Ba3O2Se (P-3m1)

Ba3O2Se was derived from Eu3O2S (P-3m1; itself made from EuO by substitution) by replacing Eu by Sr, then replacing S by Se, then replacing Sr by Ba.

How was it computed?
Structure relaxed by r2SCAN in the program VASP. Also run on that structure: G0W0@PBE (ABINIT). Relaxed separately: PBEsol (GPAW) and the machine-learned potential SevenNet-0.

Computing times, on virtual CPUs of a shared AMD EPYC server
Method | k-points | One run
r2SCAN (VASP) | 7×7×3 | not given
r2SCAN (GPAW) | 7×7×3 | 3.3 min on 4 CPUs
PBEsol (GPAW) | 7×7×3 | 3.6 min on 2 CPUs
LAK (VASP) | 7×7×3 | not given
HSEsol (VASP) | 4×4×2 | not given
G0W0@PBE (ABINIT) | 3×3×1 | not given
SevenNet-0 | n/a | under 1 s on 1 CPU
One run is the wall time to compute the 6-atom cell from scratch, at fixed geometry with those k-points, plus any analysis of its bands, orbitals and charges, which differs between methods.

The G0W0@PBE k-mesh misses a band edge, which was reached by a step of 0.41 eV along the r2SCAN bands.

Where are the atoms?
The crystal is trigonal (P-3m1). Its primitive cell in POSCAR format:
Ba3O2Se
1.0
4.148 0 0
-2.074 3.5923 0
0 0 10.2949
O Se Ba
2 1 3
Direct
0.3333 0.6667 0.8524
0.6667 0.3333 0.1476
0 0 0.5
0 0 0
0.6667 0.3333 0.7051
0.3333 0.6667 0.2949

What does the calculation predict?
Property | Method and value
Band gap (eV) | r2SCAN gives 1.85, G0W0@PBE gives 2.72, PBEsol gives 1.31
Formation energy (eV/atom) | r2SCAN gives −2.556, PBEsol gives −2.277, SevenNet-0 gives −2.307
Volume per atom (Å³) | r2SCAN gives 25.57, PBEsol gives 25.06, SevenNet-0 gives 26.41
Bulk modulus (GPa) | PBEsol gives 59, SevenNet-0 gives 55
Harmonic-mean electron mass (m_e) | r2SCAN gives 0.487, PBEsol gives 0.440
Harmonic-mean hole mass (m_e) | r2SCAN gives 0.84, PBEsol gives 0.69

In r2SCAN the gap is indirect; the valence edge is mainly Se p; the conduction edge is mainly Ba d.

What is known of its stability?
At 0 K, PBEsol finds no imaginary vibration at the zone centre.